Relaxed structures: Al

Films of Al with (0001) faces were cut to different thicknesses. Each has the bulk's composition, and bare surfaces. The in-plane lattice was held at the bulk's, and all atoms relaxed.

The (0001) surface of Al (P63/mmc), 4.6 Å film, relaxed in r2SCAN (GPAW):
2
Lattice="2.822 0 0 -1.411 2.4439 0 0 0 15.3153" pbc="T T F"
Al 0 0 6.468
Al 0 1.629 8.847

The (0001) surface of Al (P63/mmc), 6.9 Å film, relaxed in r2SCAN (GPAW):
3
Lattice="2.822 0 0 -1.411 2.4439 0 0 0 17.6306" pbc="T T F"
Al 0 0 6.51
Al 0 1.629 8.815
Al 0 0 11.121

The (0001) surface of Al (P63/mmc), 11.6 Å film, relaxed in r2SCAN (GPAW):
5
Lattice="2.822 0 0 -1.411 2.4439 0 0 0 22.2612" pbc="T T F"
Al 0 0 6.426
Al 0 1.629 8.781
Al 0 0 11.131
Al 1.411 0.815 13.48
Al 0 0 15.835

The (0001) surface of Al (P63/mmc), 16.2 Å film, relaxed in r2SCAN (GPAW):
7
Lattice="2.822 0 0 -1.411 2.4439 0 0 0 26.8918" pbc="T T F"
Al 0 0 6.444
Al 0 1.629 8.809
Al 0 0 11.124
Al 1.411 0.815 13.446
Al 0 0 15.768
Al 0 1.629 18.083
Al 0 0 20.448
